MgPtPdSi (Pmmm)

This crystal was modelled from MgPtPdGe (Pmmm) by replacing Ge by Si.

Structure relaxed by r2SCAN in our DFT code. Relaxed separately: PBEsol (our DFT code).

Computing times, on virtual CPUs of a shared AMD EPYC server
Method | k-points | One run
r2SCAN (our DFT code) | 12×10×9 | 50 s on 1 CPU
PBEsol (our DFT code) | 12×10×9 | 35 s on 1 CPU
SCAN (VASP) | 12×10×9 | not given
mBEEF (VASP) | 12×10×9 | not given
HSE06 (our DFT code) | 10×8×7 | 61 s on 2 CPUs
HSE12s+SOC (our DFT code) | 10×8×7 | 2.7 min on 8 CPUs
One run is the wall time to compute the 4-atom cell from scratch, at fixed geometry with those k-points, plus any analysis of its bands, orbitals and charges, which differs between methods.

A machine-learned potential finds that this structure, once disturbed, distorts and gains at least 23 meV per atom. The plasma energy is the unscreened one, from the bands' slopes on the Fermi surface, which was sampled on a fine grid of its own, and not on the k-mesh. It is not the plasmon's energy, which is shifted by transitions between bands. Among metals that have been measured, Drude fits to optical data mostly come within 10% of such values for simple and noble metals. They are up to about 40% lower for transition metals and their compounds, and lower still for strongly correlated ones. The mean over directions is a root mean square. Spin-orbit coupling can matter with Pt: in tests on metals with 5d elements, it lowered the plasma energy by 5% typically and 17% at most. The product ρλ of resistivity and mean free path follows from the Fermi surface alone, which was sampled on a fine grid of its own, and not on the k-mesh. It assumes one mean free path λ for all electrons, and gives neither ρ nor λ by itself. The smaller it is, the less resistivity a thin film's or wire's surfaces add. As a guide to real films it is rough: among metals that have been measured, fits to resistivity against thickness match it for some, and are larger for most, at times tenfold. The mean over directions is a harmonic one. Spin-orbit coupling can matter with Pt: in tests on W and Pt, it raised ρλ by 10 to 25%.

Method | Formation energy (eV/atom) | Volume per atom (Å³) | Drude plasma energy (mean over directions), in eV | Resistivity times mean free path, ρλ (mean over directions), in 10⁻¹⁶ Ω m²
r2SCAN | −0.634 | 14.47 | 6.97 | 9.41
PBEsol | −0.659 | 14.32 | 6.77 | 9.45

It has no band gap in r2SCAN. It has none in HSE06 or HSE12s+SOC either.

At 0 K, PBEsol finds no imaginary vibration at the zone centre, though the machine-learned potential MACE-MPA-0 finds it unstable, with imaginary vibration in a supercell of 64 atoms (down to 66i cm⁻¹).

The crystal is orthorhombic (Pmmm). Its primitive cell in POSCAR format:
MgPtPdSi
1.0
3.3455 0 0
0 4.0914 0
0 0 4.2286
Mg Si Pd Pt
1 1 1 1
Direct
0 0 0
0 0.5 0.5
0.5 0.5 0
0.5 0 0.5